Trigonal In7GaGeSe7 from first principles

This crystal was derived from In7GaTeSe7 (P3m1; itself made from InSe by substitution) by replacing Te by Ge.

Method
The geometry is from r2SCAN+rVV10 (VASP, 500 eV cutoff) under symmetry constraints. Values from rev-vdW-DF2 (VASP) follow a separate relaxation.

Computing times, on virtual CPUs of a shared Intel Xeon server
Method | k-points | One run
r2SCAN+rVV10 (VASP) | 9×9×1 | not given
rev-vdW-DF2 (VASP) | 9×9×1 | not given
r2SCAN (GPAW) | 9×9×1 | 8.6 min on 6 CPUs
HSE06 (VASP) | 5×5×1 | not given
One run is the wall time to compute the 16-atom cell from scratch, at fixed geometry with those k-points, plus any analysis of its bands, orbitals and charges, which differs between methods.

A machine-learned potential finds that this structure, once disturbed, distorts and gains at least 15 meV per atom. The density of states is a broadened average over interpolated bands, and can be 20% or more from the value at the Fermi level itself.

Structure
Trigonal, P3m1 (No. 156), with a = 3.951 Å, c = 33.586 Å
Ga 1b (1/3, 2/3, 0.4585)
Se 1c (2/3, 1/3, 0.4260), 1c (2/3, 1/3, 0.0797), 1b (1/3, 2/3, 0.3337), 1b (1/3, 2/3, 0.1729), 1c (2/3, 1/3, 0.9189), 1b (1/3, 2/3, 0.8259), 1b (1/3, 2/3, 0.6644)
In 1a (0, 0, 0.2948), 1a (0, 0, 0.2119), 1b (1/3, 2/3, 0.0408), 1a (0, 0, 0.7870), 1a (0, 0, 0.7040), 1b (1/3, 2/3, 0.9579), 1b (1/3, 2/3, 0.5373)
Ge 1c (2/3, 1/3, 0.5863)

Properties
Formation energy (eV/atom): r2SCAN+rVV10 gives −0.471, rev-vdW-DF2 gives −0.346
Volume per atom (Å³): r2SCAN+rVV10 gives 28.38, rev-vdW-DF2 gives 28.66
Density of states within 0.4 eV of E_F (states/eV per atom): r2SCAN+rVV10 gives 0.13, rev-vdW-DF2 gives 0.15

It has no band gap in r2SCAN+rVV10, and the states at the Fermi level are mainly Ge p and In p.